MgFe20Al2B6 (Fm-3m)

The starting structure is that of Co20Al3B6 (Fm-3m), with Co replaced by Fe, and the Al on one of its sites replaced by Mg.

Method
VASP relaxed the atoms and the lattice in PBE, with PBE PAW potentials (B, Mg, Al, Fe_pv), a 520 eV cutoff, Gaussian smearing of 0.1 eV and 4×4×4 k-points along the computed cell's own vectors. The spins are collinear and spin–orbit coupling is left out, so no moment has an orbital part. An atom's moment is the part within a sphere round it, so the atoms' moments needn't add up to the cell's. In a test, such moments on V to Ni lay typically 0.2 to 0.4 μB from measured ordered moments.

Computing times, on virtual CPUs of a shared server
Method | k-points | Work | Runs | Total CPU time
PBE (VASP) | 4×4×4 | 1 cell of 29 atoms, relaxed | 2 | 54 min
A total includes any relaxation, mostly from another method's geometry, and further runs for band edges, spin states, other properties or references, whose cells and meshes can differ.

The PBE formation energy is against the pure elements, each relaxed by the same method, and has no fitted corrections. In a test on known compounds, such values lay typically 0.05 eV per atom from measured enthalpies, and over 0.18 in one case of ten. It doesn't show whether the crystal is stable against other compounds.

Structure
The crystal is cubic, Fm-3m (No. 225), with a = 10.655 Å. These and the sites are of the conventional cell, and the computed one has 29 atoms.

Element | Site | Position | Spin moment in PBE (μB)
B | 24e | 0, 0, 0.2734 | −0.15
Mg | 4a | 0, 0, 0 | −0.03
Al | 8c | 1/4, 1/4, 1/4 | −0.06
Fe | 32f | 0.1148, 0.1148, 0.3852 | 1.80
Fe | 48h | 0, 0.1732, 0.1732 | 2.16

Results
Property | Method and value
Net spin moment of the 29-atom cell | PBE gives 38.75 μB
Formation energy | PBE gives −0.233 eV/atom
Volume | PBE gives 10.43 Å³ per atom

In PBE the state given has parallel spins, and no gap or one of under 0.1 eV. Its spins started with sizes of 3 μB on Fe. The crystal was relaxed from a start with parallel spins. No other order was tried, so the true one is left open. The relaxation kept the symmetry of the atoms and their starting spins. Any distortions of under 0.02 Å were then averaged out.